Relaxed structures: PbZnTe2

Hydrostatic pressure was applied to PbZnTe2. The atoms and the lattice relaxed at each pressure.

PbZnTe2 (I4/mcm), unstable to distortion according to a learned potential, relaxed in PBE (Quantum ESPRESSO):
{"group": "I4/mcm", "cell": {"a": 8.042, "c": 7.146}, "sites": [["Pb", "4a", 0, 0, 0.25], ["Te", "8h", 0.1806, 0.3194, 0.5], ["Zn", "4b", 0, 0.5, 0.25]]}

PbZnTe2 (I4/mcm), at 2 GPa, relaxed in PBE (Quantum ESPRESSO):
{"group": "I4/mcm", "cell": {"a": 7.91, "c": 7.061}, "sites": [["Pb", "4a", 0, 0, 0.25], ["Te", "8h", 0.183, 0.317, 0.5], ["Zn", "4b", 0, 0.5, 0.25]]}

PbZnTe2 (I4/mcm), at 4 GPa, relaxed in PBE (Quantum ESPRESSO):
{"group": "I4/mcm", "cell": {"a": 7.805, "c": 6.987}, "sites": [["Pb", "4a", 0, 0, 0.25], ["Te", "8h", 0.1849, 0.3151, 0.5], ["Zn", "4b", 0, 0.5, 0.25]]}

PbZnTe2 (I4/mcm), at 8 GPa, relaxed in PBE (Quantum ESPRESSO):
{"group": "I4/mcm", "cell": {"a": 7.641, "c": 6.866}, "sites": [["Pb", "4a", 0, 0, 0.25], ["Te", "8h", 0.1877, 0.3123, 0.5], ["Zn", "4b", 0, 0.5, 0.25]]}
